Relaxed structures: MgGeO3

Films of MgGeO3 with (110) faces were cut to different thicknesses. Each has the bulk's composition, and bare surfaces. The in-plane lattice was held at the bulk's, and all atoms relaxed.

The (110) surface of MgGeO3 (Cmcm), 5.4 Å film, relaxed in HSE06:
20
Lattice="6.9234 0 0 0 4.8748 0 0 0 17.6897" pbc="T T F"
O 0.041 3.997 6.577
O 3.42 3.997 6.577
Mg 5.193 3.151 7.032
Mg 1.731 2.85 7.154
O 1.731 0.868 7.316
Ge 0.061 0.301 7.867
Ge 3.401 0.301 7.867
O 3.899 2.009 7.997
O 6.486 2.009 7.997
O 5.193 4.493 8.459
O 1.731 2.811 9.231
O 0.438 0.421 9.693
O 3.024 0.421 9.693
Ge 3.523 2.129 9.823
Ge 6.863 2.129 9.823
O 5.193 1.562 10.374
Mg 5.193 4.454 10.536
Mg 1.731 4.154 10.658
O 3.503 3.307 11.112
O 6.882 3.307 11.112

The (110) surface of MgGeO3 (Cmcm), 5.4 Å film, relaxed in PBEsol:
20
Lattice="6.9451 0 0 0 4.8924 0 0 0 17.6897" pbc="T T F"
O 0.035 4.006 6.554
O 3.438 4.006 6.554
Mg 5.209 3.15 7.013
Mg 1.736 2.852 7.142
O 1.736 0.854 7.319
Ge 0.063 0.281 7.874
Ge 3.41 0.281 7.874
O 3.905 2.007 7.969
O 6.512 2.007 7.969
O 5.209 4.473 8.481
O 1.736 2.858 9.208
O 0.433 0.432 9.72
O 3.04 0.432 9.72
Ge 3.536 2.158 9.816
Ge 6.882 2.158 9.816
O 5.209 1.584 10.371
Mg 5.209 4.48 10.548
Mg 1.736 4.181 10.676
O 3.508 3.325 11.136
O 6.91 3.325 11.136

The (110) surface of MgGeO3 (Cmcm), 5.4 Å film, relaxed in r2SCAN:
20
Lattice="6.9308 0 0 0 4.8774 0 0 0 17.6897" pbc="T T F"
O 0.035 3.999 6.565
O 3.43 3.999 6.565
Mg 5.198 3.143 7.023
Mg 1.733 2.847 7.145
O 1.733 0.858 7.326
Ge 0.061 0.29 7.87
Ge 3.405 0.29 7.87
O 3.901 2.004 7.984
O 6.495 2.004 7.984
O 5.198 4.472 8.474
O 1.733 2.836 9.216
O 0.436 0.428 9.706
O 3.029 0.428 9.706
Ge 3.526 2.141 9.819
Ge 6.87 2.141 9.819
O 5.198 1.574 10.364
Mg 5.198 4.462 10.545
Mg 1.733 4.166 10.667
O 3.501 3.309 11.125
O 6.895 3.309 11.125

The (110) surface of MgGeO3 (Cmcm), 8.1 Å film, relaxed in HSE06:
30
Lattice="6.9234 0 0 0 4.8748 0 0 0 20.3904" pbc="T T F"
O 0.098 4.032 6.479
O 3.364 4.032 6.479
Mg 1.731 3.034 6.918
O 1.731 1.118 7.063
Mg 5.193 3.158 7.091
Ge 0.073 0.487 7.659
Ge 3.389 0.487 7.659
O 5.193 4.864 7.954
O 3.807 2.161 8.286
O 6.578 2.161 8.286
O 0.388 4.865 9.368
O 3.074 4.865 9.368
O 1.731 2.171 9.896
Mg 5.193 4.141 9.858
Ge 0 1.62 10.195
Ge 3.462 1.62 10.195
O 5.193 1.069 10.494
Mg 1.731 3.974 10.533
O 3.849 3.25 11.023
O 6.536 3.25 11.023
O 0.346 1.079 12.105
O 3.116 1.079 12.105
O 1.731 3.251 12.436
Ge 3.535 2.753 12.731
Ge 6.851 2.753 12.731
Mg 1.731 0.082 13.299
O 5.193 2.122 13.328
Mg 5.193 0.206 13.472
O 3.56 4.083 13.911
O 6.825 4.083 13.911

The (110) surface of MgGeO3 (Cmcm), 8.1 Å film, relaxed in PBEsol:
30
Lattice="6.9451 0 0 0 4.8924 0 0 0 20.3904" pbc="T T F"
O 0.109 4.031 6.481
O 3.363 4.031 6.481
O 1.736 1.127 7.04
Mg 1.736 3.048 7.079
Mg 5.209 3.18 7.063
Ge 0.076 0.496 7.639
Ge 3.397 0.496 7.639
O 5.209 0.011 7.939
O 3.811 2.192 8.288
O 6.606 2.192 8.288
O 0.385 4.87 9.361
O 3.088 4.87 9.361
Mg 5.209 4.145 9.836
O 1.736 2.198 9.861
Ge 0 1.626 10.195
Ge 3.473 1.626 10.195
O 5.209 1.053 10.529
Mg 1.736 3.999 10.554
O 3.858 3.274 11.029
O 6.56 3.274 11.029
O 0.339 1.059 12.102
O 3.134 1.059 12.102
O 1.736 3.241 12.451
Ge 3.549 2.756 12.752
Ge 6.869 2.756 12.752
Mg 1.736 0.072 13.327
Mg 5.209 0.203 13.311
O 5.209 2.125 13.35
O 3.582 4.113 13.91
O 6.836 4.113 13.91

The (110) surface of MgGeO3 (Cmcm), 8.1 Å film, relaxed in r2SCAN:
30
Lattice="6.9308 0 0 0 4.8774 0 0 0 20.3904" pbc="T T F"
O 0.104 4.033 6.479
O 3.362 4.033 6.479
Mg 1.733 3.044 6.994
O 1.733 1.126 7.065
Mg 5.198 3.167 7.075
Ge 0.072 0.495 7.65
Ge 3.394 0.495 7.65
O 5.198 0.002 7.947
O 3.81 2.179 8.29
O 6.587 2.179 8.29
O 0.387 4.863 9.361
O 3.079 4.863 9.361
Mg 5.198 4.133 9.847
O 1.733 2.182 9.887
Ge 0 1.621 10.195
Ge 3.465 1.621 10.195
O 5.198 1.06 10.503
Mg 1.733 3.986 10.544
O 3.852 3.256 11.029
O 6.544 3.256 11.029
O 0.344 1.062 12.1
O 3.121 1.062 12.1
O 1.733 3.24 12.444
Ge 3.537 2.746 12.741
Ge 6.859 2.746 12.741
Mg 1.733 0.075 13.315
O 5.198 2.116 13.325
Mg 5.198 0.198 13.396
O 3.569 4.087 13.911
O 6.827 4.087 13.911

The (110) surface of MgGeO3 (Cmcm), 10.8 Å film, relaxed in HSE06:
40
Lattice="6.9234 0 0 0 4.8748 0 0 0 23.0911" pbc="T T F"
O 0.111 3.938 6.514
O 3.351 3.938 6.514
Mg 1.731 2.951 7.047
O 1.731 1.038 7.099
Mg 5.193 3.081 7.071
Ge 0.076 0.399 7.686
Ge 3.386 0.399 7.686
O 5.193 4.782 7.953
O 3.827 2.079 8.322
O 6.558 2.079 8.322
O 0.393 4.775 9.385
O 3.069 4.775 9.385
Mg 5.193 3.967 9.806
O 1.731 2.152 9.867
Ge 0.026 1.55 10.206
Ge 3.436 1.55 10.206
O 5.193 0.906 10.527
Mg 1.731 3.918 10.638
O 3.846 3.137 11.115
O 6.539 3.137 11.115
O 0.384 0.913 11.976
O 3.078 0.913 11.976
Mg 5.193 0.132 12.453
O 1.731 3.143 12.564
Ge 3.488 2.5 12.885
Ge 6.897 2.5 12.885
O 5.193 1.898 13.224
Mg 1.731 0.083 13.285
O 3.854 4.15 13.706
O 6.531 4.15 13.706
O 0.365 1.971 14.769
O 3.096 1.971 14.769
O 1.731 4.143 15.138
Ge 3.537 3.651 15.405
Ge 6.848 3.651 15.405
Mg 1.731 0.969 16.02
Mg 5.193 1.099 16.044
O 5.193 3.012 15.992
O 3.572 0.112 16.577
O 6.813 0.112 16.577

The (110) surface of MgGeO3 (Cmcm), 10.8 Å film, relaxed in PBEsol:
40
Lattice="6.9451 0 0 0 4.8924 0 0 0 23.0911" pbc="T T F"
O 0.149 3.92 6.545
O 3.323 3.92 6.545
Mg 5.209 3.114 7.032
O 1.736 1.071 7.081
Mg 1.736 2.961 7.385
Ge 0.086 0.415 7.652
Ge 3.387 0.415 7.652
O 5.209 4.844 7.908
O 3.831 2.123 8.336
O 6.586 2.123 8.336
O 0.391 4.789 9.375
O 3.082 4.789 9.375
O 1.736 2.213 9.811
Mg 5.209 3.982 9.765
Ge 0.021 1.569 10.195
Ge 3.451 1.569 10.195
O 5.209 0.907 10.525
Mg 1.736 3.97 10.671
O 3.866 3.165 11.131
O 6.551 3.165 11.131
O 0.394 0.899 11.96
O 3.079 0.899 11.96
Mg 5.209 0.094 12.42
O 1.736 3.158 12.566
Ge 3.494 2.496 12.896
Ge 6.924 2.496 12.896
Mg 1.736 0.082 13.326
O 5.209 1.852 13.281
O 3.863 4.168 13.716
O 6.554 4.168 13.716
O 0.359 1.941 14.755
O 3.114 1.941 14.755
O 1.736 4.113 15.183
Ge 3.558 3.65 15.439
Ge 6.859 3.65 15.439
Mg 5.209 1.103 15.706
O 5.209 2.994 16.01
Mg 1.736 0.951 16.06
O 3.622 0.144 16.546
O 6.796 0.144 16.546

The (110) surface of MgGeO3 (Cmcm), 10.8 Å film, relaxed in r2SCAN:
40
Lattice="6.9308 0 0 0 4.8774 0 0 0 23.0911" pbc="T T F"
O 0.132 3.931 6.534
O 3.333 3.931 6.534
Mg 5.198 3.1 7.048
O 1.733 1.058 7.107
Mg 1.733 2.963 7.24
Ge 0.077 0.415 7.671
Ge 3.388 0.415 7.671
O 5.198 4.815 7.931
O 3.828 2.109 8.335
O 6.569 2.109 8.335
O 0.392 4.781 9.378
O 3.074 4.781 9.378
O 1.733 2.185 9.848
Mg 5.198 3.967 9.783
Ge 0.024 1.56 10.202
Ge 3.441 1.56 10.202
O 5.198 0.907 10.522
Mg 1.733 3.949 10.659
O 3.856 3.149 11.126
O 6.54 3.149 11.126
O 0.391 0.903 11.965
O 3.074 0.903 11.965
Mg 5.198 0.103 12.432
O 1.733 3.146 12.569
Ge 3.489 2.492 12.889
Ge 6.907 2.492 12.889
O 5.198 1.868 13.243
Mg 1.733 0.085 13.308
O 3.857 4.148 13.713
O 6.539 4.148 13.713
O 0.362 1.943 14.756
O 3.103 1.943 14.756
O 1.733 4.115 15.161
Ge 3.543 3.637 15.42
Ge 6.853 3.637 15.42
Mg 5.198 1.089 15.851
Mg 1.733 0.952 16.043
O 5.198 2.994 15.984
O 3.597 0.121 16.557
O 6.799 0.121 16.557
